Relaxed structures: LaPdGa4

Films of LaPdGa4 with (110) faces were cut to different thicknesses. Each has the bulk's composition, and bare surfaces. Indices refer to the conventional cell of the ordered crystal (Cmcm). The in-plane lattice was held at the bulk's, and all atoms relaxed.

The (110) surface of LaPdGa4 (Cmcm), 4.2 Å film, relaxed in PBEsol (GPAW):
12
Lattice="6.6249 0 0 0 8.1997 0 0 0 16.602" pbc="T T F"
Ga 1.656 0.404 6.991
La 4.969 1.487 7.053
Pd 1.656 2.877 7.221
Ga 3.68 4.414 7.193
Ga 6.258 4.414 7.193
Ga 0 7.064 8.301
Ga 3.312 7.064 8.301
Ga 0.367 1.513 9.409
Ga 2.945 1.513 9.409
Pd 4.969 3.05 9.381
La 1.656 4.44 9.549
Ga 4.969 5.524 9.611

The (110) surface of LaPdGa4 (Cmcm), 8.3 Å film, relaxed in PBEsol (GPAW):
24
Lattice="6.6249 0 0 0 8.1997 0 0 0 20.767" pbc="T T F"
La 4.969 1.285 6.8
Ga 1.656 0.245 6.898
Pd 1.656 2.746 7.257
Ga 3.676 4.282 7.374
Ga 6.261 4.282 7.374
Ga 3.55 6.96 8.194
Ga 6.388 6.96 8.194
Ga 0.304 1.584 9.11
Ga 3.009 1.584 9.11
Pd 4.969 3.085 9.469
La 1.656 4.708 9.745
Ga 4.969 5.407 10.279
Ga 1.656 7.584 10.488
La 4.969 0.083 11.022
Pd 1.656 1.707 11.299
Ga 3.616 3.207 11.657
Ga 6.321 3.207 11.657
Ga 0.237 6.031 12.573
Ga 3.075 6.031 12.573
Ga 0.363 0.509 13.393
Ga 2.949 0.509 13.393
Pd 4.969 2.045 13.51
Ga 4.969 4.546 13.869
La 1.656 3.506 13.967

The (110) surface of LaPdGa4 (Cmcm), 12.5 Å film, relaxed in PBEsol (GPAW):
36
Lattice="6.6249 0 0 0 8.1997 0 0 0 24.932" pbc="T T F"
Ga 1.656 0.289 6.83
La 4.969 1.295 6.814
Pd 1.656 2.76 7.266
Ga 3.675 4.279 7.392
Ga 6.262 4.279 7.392
Ga 3.502 6.969 8.151
Ga 6.436 6.969 8.151
Ga 0.323 1.589 9.108
Ga 2.989 1.589 9.108
Pd 4.969 3.061 9.507
La 1.656 4.689 9.802
Ga 4.969 5.417 10.05
Ga 1.656 7.559 10.478
La 4.969 0.044 10.907
Pd 1.656 1.676 11.337
Ga 3.644 3.175 11.717
Ga 6.293 3.175 11.717
Ga 0 5.927 12.466
Ga 3.312 5.927 12.466
Ga 0.332 0.48 13.215
Ga 2.981 0.48 13.215
Pd 4.969 1.979 13.595
La 1.656 3.611 14.025
Ga 4.969 4.296 14.454
Ga 1.656 6.438 14.882
La 4.969 7.166 15.13
Pd 1.656 0.594 15.425
Ga 3.636 2.066 15.824
Ga 6.302 2.066 15.824
Ga 0.189 4.886 16.781
Ga 3.123 4.886 16.781
Ga 0.363 7.575 17.54
Ga 2.95 7.575 17.54
Pd 4.969 0.895 17.666
La 1.656 2.36 18.118
Ga 4.969 3.366 18.102
